Relaxed structures: V2CdCl6

Sheets with different numbers of layers were taken from layered V2CdCl6, stacked as in the bulk. Each sheet stands free in vacuum, and its atoms and in-plane lattice relaxed.

A sheet of V2CdCl6 (C2/m), 1 layer, spin-polarized, not the ground state, relaxed in r2SCAN+rVV10:
9
Lattice="9.7782 -0.0083 0 -0.6864 3.6073 0 0 0 15.833" pbc="T T F"
Cl 0.836 2.028 6.485
Cl 6.877 3.178 6.537
Cl 4.198 0.799 6.581
Cd 0 0 7.917
V 6.257 1.191 7.916
V 2.834 2.408 7.917
Cl 2.215 0.421 9.296
Cl 8.256 1.571 9.348
Cl 4.894 2.8 9.252

A sheet of V2CdCl6 (C2/m), 1 layer, spin-polarized, not the ground state, relaxed in rVV10:
9
Lattice="9.9409 0.0011 0 -0.6943 3.6488 0 0 0 15.833" pbc="T T F"
Cl 0.889 2.06 6.477
Cl 6.971 3.217 6.536
Cl 4.272 0.813 6.584
Cd 0 0 7.917
V 6.356 1.209 7.915
V 2.89 2.44 7.918
Cl 4.974 2.837 9.249
Cl 2.276 0.433 9.297
Cl 8.357 1.59 9.356

A sheet of V2CdCl6 (C2/m), 2 layers, spin-polarized, not the ground state, relaxed in r2SCAN+rVV10:
18
Lattice="9.7851 -0.0082 0 -0.6868 3.6095 0 0 0 21.5056" pbc="T T F"
Cl 0.85 2.032 6.419
Cl 4.202 0.8 6.539
Cl 6.873 3.178 6.483
Cd 0.005 0.001 7.841
V 6.263 1.192 7.869
V 2.837 2.41 7.872
Cl 2.206 0.42 9.237
Cl 4.901 2.803 9.21
Cl 8.276 1.575 9.272
Cl 7.113 3.224 12.234
Cl 4.085 0.777 12.268
Cl 0.703 2.004 12.296
V 0.028 0.005 13.636
V 2.767 2.397 13.633
Cd 6.286 1.196 13.665
Cl 2.088 0.397 14.966
Cl 8.516 1.62 15.023
Cl 4.754 2.775 15.086

A sheet of V2CdCl6 (C2/m), 2 layers, spin-polarized, not the ground state, relaxed in rVV10:
18
Lattice="9.9507 0.0007 0 -0.6951 3.6532 0 0 0 21.5056" pbc="T T F"
Cl 0.909 2.066 6.455
Cl 6.962 3.218 6.531
Cl 4.277 0.814 6.598
Cd 0.005 0.001 7.876
V 6.363 1.211 7.919
V 2.892 2.443 7.927
Cl 2.26 0.43 9.284
Cl 8.387 1.596 9.315
Cl 4.982 2.841 9.259
Cl 4.138 0.787 12.222
Cl 0.721 2.03 12.246
Cl 7.267 3.275 12.191
V 0.036 0.007 13.586
Cd 6.393 1.216 13.629
V 2.811 2.428 13.579
Cl 2.121 0.404 14.908
Cl 8.692 1.654 14.975
Cl 4.794 2.805 15.051
